Relaxed structures: NbRu

In NbRu, every Nb atom was replaced by Al or Ta. Each began in the structure of NbRu, and the atoms and the lattice relaxed within its symmetry.

NbRu (Pm-3m), unstable to distortion according to a learned potential, relaxed in PBEsol (VASP):
{"group": "Pm-3m", "cell": {"a": 3.137}, "sites": [["Nb", "1a", 0, 0, 0], ["Ru", "1b", 0.5, 0.5, 0.5]]}

NbRu (Pm-3m), unstable to distortion according to a learned potential, relaxed in AM05 (Quantum ESPRESSO):
{"group": "Pm-3m", "cell": {"a": 3.137}, "sites": [["Nb", "1a", 0, 0, 0], ["Ru", "1b", 0.5, 0.5, 0.5]]}

NbRu (Pm-3m), unstable to distortion according to a learned potential, relaxed in r2SCAN (VASP):
{"group": "Pm-3m", "cell": {"a": 3.171}, "sites": [["Nb", "1a", 0, 0, 0], ["Ru", "1b", 0.5, 0.5, 0.5]]}

TaRu (Pm-3m), unstable to distortion according to a learned potential, relaxed in PBEsol (VASP):
{"group": "Pm-3m", "cell": {"a": 3.14}, "sites": [["Ru", "1b", 0.5, 0.5, 0.5], ["Ta", "1a", 0, 0, 0]]}

TaRu (Pm-3m), unstable to distortion according to a learned potential, relaxed in AM05 (Quantum ESPRESSO):
{"group": "Pm-3m", "cell": {"a": 3.139}, "sites": [["Ru", "1b", 0.5, 0.5, 0.5], ["Ta", "1a", 0, 0, 0]]}
